Relaxed structures: CaMgNi2In4

In CaMgNi2In4, one Ca atom in 4 was replaced by Zr, Cd or Ba. All runs used one cell of 32 atoms, in which the atoms and the lattice relaxed.

CaMgNi2In4 (Amm2), relaxed in r2SCAN+rVV10:
{"group": "Amm2", "cell": {"a": 7.511, "b": 4.233, "c": 10.006}, "sites": [["Ca", "2a", 0, 0, 0.0015], ["In", "4c", 0.2042, 0, 0.293], ["In", "4c", 0.3064, 0, 0.5864], ["Mg", "2b", 0.5, 0, 0.8763], ["Ni", "2a", 0, 0, 0.7194], ["Ni", "2b", 0.5, 0, 0.1528]]}

CaMgNi2In4 (Amm2), relaxed in HSE06:
{"group": "Amm2", "cell": {"a": 7.679, "b": 4.229, "c": 9.979}, "sites": [["Ca", "2a", 0, 0, 0.0001], ["In", "4c", 0.2032, 0, 0.2918], ["In", "4c", 0.3087, 0, 0.5873], ["Mg", "2b", 0.5, 0, 0.8779], ["Ni", "2a", 0, 0, 0.7168], ["Ni", "2b", 0.5, 0, 0.1558]]}

CaMgNi2In4 (Amm2), relaxed in HISS:
{"group": "Amm2", "cell": {"a": 7.657, "b": 4.225, "c": 9.9}, "sites": [["Ca", "2a", 0, 0, 0.9996], ["In", "4c", 0.2026, 0, 0.2913], ["In", "4c", 0.3095, 0, 0.588], ["Mg", "2b", 0.5, 0, 0.8782], ["Ni", "2a", 0, 0, 0.7162], ["Ni", "2b", 0.5, 0, 0.1562]]}

Zr substituting for Ca in CaMgNi2In4 (Amm2), 1 in 4, relaxed in r2SCAN:
{"group": "Cmm2", "cell": {"a": 8.467, "b": 14.958, "c": 10.031}, "sites": [["Ca", "2b", 0, 0.5, 0.9988], ["Ca", "4d", 0.2483, 0, 0.4995], ["In", "4e", 0, 0.1045, 0.7065], ["In", "4e", 0, 0.1516, 0.4114], ["In", "4e", 0, 0.347, 0.4148], ["In", "4e", 0, 0.3995, 0.7094], ["In", "8f", 0.246, 0.1527, 0.917], ["In", "8f", 0.2492, 0.1014, 0.2042], ["Mg", "4c", 0.25, 0.25, 0.6234], ["Mg", "4e", 0, 0.2497, 0.1251], ["Ni", "2a", 0, 0, 0.2568], ["Ni", "2b", 0, 0.5, 0.2807], ["Ni", "4c", 0.25, 0.25, 0.3458], ["Ni", "4d", 0.2396, 0, 0.7908], ["Ni", "4e", 0, 0.2528, 0.8507], ["Zr", "2a", 0, 0, 0.9888]]}

Zr substituting for Ca in CaMgNi2In4 (Amm2), 1 in 4, relaxed in PBEsol:
{"group": "Cmm2", "cell": {"a": 8.376, "b": 14.92, "c": 9.96}, "sites": [["Ca", "2b", 0, 0.5, 0.9985], ["Ca", "4d", 0.2483, 0, 0.4991], ["In", "4e", 0, 0.1042, 0.706], ["In", "4e", 0, 0.1513, 0.4123], ["In", "4e", 0, 0.3472, 0.4157], ["In", "4e", 0, 0.3999, 0.7087], ["In", "8f", 0.2459, 0.1525, 0.9177], ["In", "8f", 0.2492, 0.1012, 0.2036], ["Mg", "4c", 0.25, 0.25, 0.6236], ["Mg", "4e", 0, 0.2499, 0.1253], ["Ni", "2a", 0, 0, 0.259], ["Ni", "2b", 0, 0.5, 0.2814], ["Ni", "4c", 0.25, 0.25, 0.3446], ["Ni", "4d", 0.2402, 0, 0.7909], ["Ni", "4e", 0, 0.2528, 0.8494], ["Zr", "2a", 0, 0, 0.9889]]}

Zr substituting for Ca in CaMgNi2In4 (Amm2), 1 in 4, relaxed in r2SCAN+rVV10:
{"group": "Cmm2", "cell": {"a": 8.429, "b": 14.903, "c": 9.977}, "sites": [["Ca", "2b", 0, 0.5, 0.9986], ["Ca", "4d", 0.2483, 0, 0.4992], ["In", "4e", 0, 0.1044, 0.7063], ["In", "4e", 0, 0.1515, 0.4118], ["In", "4e", 0, 0.347, 0.4151], ["In", "4e", 0, 0.3996, 0.7088], ["In", "8f", 0.2461, 0.1526, 0.9172], ["In", "8f", 0.2492, 0.1014, 0.204], ["Mg", "4c", 0.25, 0.25, 0.6239], ["Mg", "4e", 0, 0.2496, 0.1254], ["Ni", "2a", 0, 0, 0.2579], ["Ni", "2b", 0, 0.5, 0.2808], ["Ni", "4c", 0.25, 0.25, 0.3457], ["Ni", "4d", 0.2402, 0, 0.7902], ["Ni", "4e", 0, 0.2527, 0.8504], ["Zr", "2a", 0, 0, 0.9892]]}

Zr substituting for Ca in CaMgNi2In4 (Amm2), 1 in 4, relaxed in HSE06:
{"group": "Cmm2", "cell": {"a": 8.464, "b": 15.156, "c": 9.935}, "sites": [["Ca", "2b", 0, 0.5, 0.9997], ["Ca", "4d", 0.2476, 0, 0.5003], ["In", "4e", 0, 0.1045, 0.7087], ["In", "4e", 0, 0.1533, 0.4126], ["In", "4e", 0, 0.3465, 0.4128], ["In", "4e", 0, 0.4005, 0.7089], ["In", "8f", 0.2458, 0.1535, 0.916], ["In", "8f", 0.2473, 0.1006, 0.2046], ["Mg", "4c", 0.25, 0.25, 0.6221], ["Mg", "4e", 0, 0.2504, 0.1238], ["Ni", "2a", 0, 0, 0.2602], ["Ni", "2b", 0, 0.5, 0.2819], ["Ni", "4c", 0.25, 0.25, 0.344], ["Ni", "4d", 0.2376, 0, 0.7936], ["Ni", "4e", 0, 0.2537, 0.8489], ["Zr", "2a", 0, 0, 0.9897]]}

Cd substituting for Ca in CaMgNi2In4 (Amm2), 1 in 4, relaxed in r2SCAN:
{"group": "Cmm2", "cell": {"a": 8.361, "b": 15.312, "c": 9.981}, "sites": [["Ca", "2b", 0, 0.5, 0.9981], ["Ca", "4d", 0.2477, 0, 0.499], ["Cd", "2a", 0, 0, 0.0001], ["In", "4e", 0, 0.1031, 0.7082], ["In", "4e", 0, 0.1526, 0.4097], ["In", "4e", 0, 0.3465, 0.4163], ["In", "4e", 0, 0.4009, 0.71], ["In", "8f", 0.2446, 0.1535, 0.9156], ["In", "8f", 0.2497, 0.1012, 0.2052], ["Mg", "4c", 0.25, 0.25, 0.6235], ["Mg", "4e", 0, 0.2538, 0.1229], ["Ni", "2a", 0, 0, 0.2716], ["Ni", "2b", 0, 0.5, 0.2798], ["Ni", "4c", 0.25, 0.25, 0.344], ["Ni", "4d", 0.2405, 0, 0.7897], ["Ni", "4e", 0, 0.2531, 0.8427]]}

Cd substituting for Ca in CaMgNi2In4 (Amm2), 1 in 4, relaxed in PBEsol:
{"group": "Cmm2", "cell": {"a": 8.261, "b": 15.261, "c": 9.929}, "sites": [["Ca", "2b", 0, 0.5, 0.9978], ["Ca", "4d", 0.2481, 0, 0.4986], ["Cd", "2a", 0, 0, 0], ["In", "4e", 0, 0.1031, 0.7068], ["In", "4e", 0, 0.1522, 0.4108], ["In", "4e", 0, 0.3468, 0.4174], ["In", "4e", 0, 0.4012, 0.7095], ["In", "8f", 0.2441, 0.1531, 0.9165], ["In", "8f", 0.25, 0.101, 0.2046], ["Mg", "4c", 0.25, 0.25, 0.6237], ["Mg", "4e", 0, 0.2531, 0.1231], ["Ni", "2a", 0, 0, 0.2726], ["Ni", "2b", 0, 0.5, 0.2806], ["Ni", "4c", 0.25, 0.25, 0.3427], ["Ni", "4d", 0.24, 0, 0.7905], ["Ni", "4e", 0, 0.2532, 0.8415]]}

Cd substituting for Ca in CaMgNi2In4 (Amm2), 1 in 4, relaxed in r2SCAN+rVV10:
{"group": "Cmm2", "cell": {"a": 8.316, "b": 15.243, "c": 9.935}, "sites": [["Ca", "2b", 0, 0.5, 0.998], ["Ca", "4d", 0.2478, 0, 0.4988], ["Cd", "2a", 0, 0, 0.9998], ["In", "4e", 0, 0.1031, 0.7077], ["In", "4e", 0, 0.1525, 0.4102], ["In", "4e", 0, 0.3466, 0.4167], ["In", "4e", 0, 0.401, 0.7096], ["In", "8f", 0.2445, 0.1534, 0.916], ["In", "8f", 0.2496, 0.1011, 0.2048], ["Mg", "4c", 0.25, 0.25, 0.6238], ["Mg", "4e", 0, 0.2538, 0.1233], ["Ni", "2a", 0, 0, 0.2719], ["Ni", "2b", 0, 0.5, 0.2799], ["Ni", "4c", 0.25, 0.25, 0.3436], ["Ni", "4d", 0.2404, 0, 0.7898], ["Ni", "4e", 0, 0.2531, 0.8425]]}

Cd substituting for Ca in CaMgNi2In4 (Amm2), 1 in 4, relaxed in HSE06:
{"group": "Cmm2", "cell": {"a": 8.342, "b": 15.48, "c": 9.936}, "sites": [["Ca", "2b", 0, 0.5, 0.9994], ["Ca", "4d", 0.247, 0, 0.4997], ["Cd", "2a", 0, 0, 0.0005], ["In", "4e", 0, 0.1027, 0.7095], ["In", "4e", 0, 0.1536, 0.4103], ["In", "4e", 0, 0.3457, 0.4155], ["In", "4e", 0, 0.4012, 0.7103], ["In", "8f", 0.2453, 0.1542, 0.915], ["In", "8f", 0.2484, 0.1005, 0.2055], ["Mg", "4c", 0.25, 0.25, 0.6223], ["Mg", "4e", 0, 0.2534, 0.122], ["Ni", "2a", 0, 0, 0.2743], ["Ni", "2b", 0, 0.5, 0.2812], ["Ni", "4c", 0.25, 0.25, 0.3421], ["Ni", "4d", 0.2405, 0, 0.7913], ["Ni", "4e", 0, 0.2529, 0.8407]]}

Ba substituting for Ca in CaMgNi2In4 (Amm2), 1 in 4, relaxed in r2SCAN:
{"group": "Cmm2", "cell": {"a": 8.61, "b": 15.228, "c": 10.065}, "sites": [["Ba", "2a", 0, 0, 0.0077], ["Ca", "2b", 0, 0.5, 0.9987], ["Ca", "4d", 0.2492, 0.5, 0.4982], ["In", "4e", 0, 0.1017, 0.702], ["In", "4e", 0, 0.1535, 0.4096], ["In", "4e", 0, 0.3454, 0.4178], ["In", "4e", 0, 0.397, 0.7077], ["In", "8f", 0.2387, 0.3953, 0.2122], ["In", "8f", 0.244, 0.3451, 0.9087], ["Mg", "4c", 0.25, 0.25, 0.6222], ["Mg", "4e", 0, 0.248, 0.1208], ["Ni", "2a", 0, 0, 0.2871], ["Ni", "2b", 0, 0.5, 0.2831], ["Ni", "4c", 0.25, 0.25, 0.3505], ["Ni", "4d", 0.2456, 0.5, 0.7775], ["Ni", "4e", 0, 0.2456, 0.8459]]}

Ba substituting for Ca in CaMgNi2In4 (Amm2), 1 in 4, relaxed in PBEsol:
{"group": "Cmm2", "cell": {"a": 8.516, "b": 15.153, "c": 9.993}, "sites": [["Ba", "2a", 0, 0, 0.0061], ["Ca", "2b", 0, 0.5, 0.9985], ["Ca", "4d", 0.2493, 0.5, 0.4979], ["In", "4e", 0, 0.1014, 0.7018], ["In", "4e", 0, 0.1531, 0.4108], ["In", "4e", 0, 0.3458, 0.418], ["In", "4e", 0, 0.3972, 0.7071], ["In", "8f", 0.2397, 0.3958, 0.2109], ["In", "8f", 0.244, 0.3454, 0.9104], ["Mg", "4c", 0.25, 0.25, 0.6228], ["Mg", "4e", 0, 0.2473, 0.1215], ["Ni", "2a", 0, 0, 0.2856], ["Ni", "2b", 0, 0.5, 0.2839], ["Ni", "4c", 0.25, 0.25, 0.3493], ["Ni", "4d", 0.2463, 0.5, 0.7785], ["Ni", "4e", 0, 0.2458, 0.8451]]}

Ba substituting for Ca in CaMgNi2In4 (Amm2), 1 in 4, relaxed in r2SCAN+rVV10:
{"group": "Cmm2", "cell": {"a": 8.565, "b": 15.175, "c": 10.002}, "sites": [["Ba", "2a", 0, 0, 0.0074], ["Ca", "2b", 0, 0.5, 0.9985], ["Ca", "4d", 0.2492, 0.5, 0.498], ["In", "4e", 0, 0.1016, 0.7016], ["In", "4e", 0, 0.1533, 0.4098], ["In", "4e", 0, 0.3455, 0.4181], ["In", "4e", 0, 0.397, 0.7076], ["In", "8f", 0.2387, 0.3954, 0.2115], ["In", "8f", 0.2441, 0.3451, 0.9095], ["Mg", "4c", 0.25, 0.25, 0.6228], ["Mg", "4e", 0, 0.2479, 0.1215], ["Ni", "2a", 0, 0, 0.2858], ["Ni", "2b", 0, 0.5, 0.2832], ["Ni", "4c", 0.25, 0.25, 0.3501], ["Ni", "4d", 0.246, 0.5, 0.7777], ["Ni", "4e", 0, 0.2456, 0.8457]]}

Ba substituting for Ca in CaMgNi2In4 (Amm2), 1 in 4, relaxed in HSE06:
{"group": "Cmm2", "cell": {"a": 8.589, "b": 15.423, "c": 9.994}, "sites": [["Ba", "2a", 0, 0, 0.0082], ["Ca", "2b", 0, 0.5, 0.9993], ["Ca", "4d", 0.2484, 0.5, 0.4995], ["In", "4e", 0, 0.1012, 0.7028], ["In", "4e", 0, 0.1539, 0.4085], ["In", "4e", 0, 0.3441, 0.4173], ["In", "4e", 0, 0.3971, 0.7088], ["In", "8f", 0.2384, 0.3958, 0.2123], ["In", "8f", 0.2447, 0.3442, 0.9087], ["Mg", "4c", 0.25, 0.25, 0.6212], ["Mg", "4e", 0, 0.2473, 0.1195], ["Ni", "2a", 0, 0, 0.2887], ["Ni", "2b", 0, 0.5, 0.2846], ["Ni", "4c", 0.25, 0.25, 0.3484], ["Ni", "4d", 0.2453, 0.5, 0.7795], ["Ni", "4e", 0, 0.2457, 0.8444]]}

Ba substituting for Ca in CaMgNi2In4 (Amm2), 1 in 4, relaxed in HISS:
{"group": "Cmm2", "cell": {"a": 8.579, "b": 15.394, "c": 9.909}, "sites": [["Ba", "2a", 0, 0, 0.0091], ["Ca", "2b", 0, 0.5, 0.9996], ["Ca", "4d", 0.2481, 0.5, 0.5002], ["In", "4e", 0, 0.1009, 0.7033], ["In", "4e", 0, 0.1542, 0.4076], ["In", "4e", 0, 0.3435, 0.4165], ["In", "4e", 0, 0.3972, 0.7095], ["In", "8f", 0.2382, 0.3963, 0.2129], ["In", "8f", 0.2451, 0.3438, 0.908], ["Mg", "4c", 0.25, 0.25, 0.6206], ["Mg", "4e", 0, 0.2471, 0.1192], ["Ni", "2a", 0, 0, 0.2897], ["Ni", "2b", 0, 0.5, 0.2851], ["Ni", "4c", 0.25, 0.25, 0.3476], ["Ni", "4d", 0.2451, 0.5, 0.7799], ["Ni", "4e", 0, 0.2457, 0.8442]]}
